Monoclinic Sr4O3F2 from first principles

The starting structure is a calculated one from the Alexandria database (agm005687946).

How was it computed?
VASP relaxed the cell in r2SCAN, with PBE PAW potentials (O, F, Sr_sv), a 520 eV cutoff, Gaussian smearing of 0.02 eV. That geometry also served for the hybrid HSE06 (VASP). A copy was also relaxed with PBEsol (Quantum ESPRESSO) and the machine-learned potential SevenNet-l3i5+D3(BJ).

Computing times, on virtual CPUs of a shared Intel Xeon server
Method | k-points | One run
r2SCAN (VASP) | 8×8×8 | not given
r2SCAN (GPAW) | 8×8×8 | 50 min on 8 CPUs
PBEsol (Quantum ESPRESSO) | 8×8×8 | not given
HSEsol (VASP) | 4×4×4 | not given
HSE06 (VASP) | 4×4×4 | not given
SevenNet-l3i5+D3(BJ) | n/a | under 1 s on 1 CPU
One run is the wall time to compute the 9-atom cell from scratch, at fixed geometry with those k-points, plus any analysis of its bands, orbitals and charges, which differs between methods.

Where are the atoms?
The crystal is monoclinic, C2/m (No. 12), with a = 12.276 Å, b = 3.632 Å, c = 9.286 Å, β = 124.2°. Its sites are O 2a (0, 0, 0), 4i (0.7999, 0, 0.184); F 4i (0.3632, 0, 0.620); Sr 4i (0.2324, 0, 0.295), 4i (0.4094, 0, 0.110).

What is known of its stability?
At 0 K, SevenNet-l3i5+D3(BJ) finds no imaginary vibration in a supercell of 36 atoms.

What does the calculation predict?
Property | Method and value
Band gap (eV) | r2SCAN gives 3.80, HSE06 gives 4.78, PBEsol gives 3.46
Formation energy (eV/atom) | r2SCAN gives −3.348, PBEsol gives −3.137, SevenNet-l3i5+D3(BJ) gives −3.176
Volume per atom (Å³) | r2SCAN gives 19.02, PBEsol gives 18.57, SevenNet-l3i5+D3(BJ) gives 19.00
Bulk modulus (GPa) | SevenNet-l3i5+D3(BJ) gives 64
Harmonic-mean electron mass (m_e) | r2SCAN gives 0.511, PBEsol gives 0.471

In r2SCAN the gap is direct; the valence edge is mainly O p; the conduction edge is mainly Sr s and O s.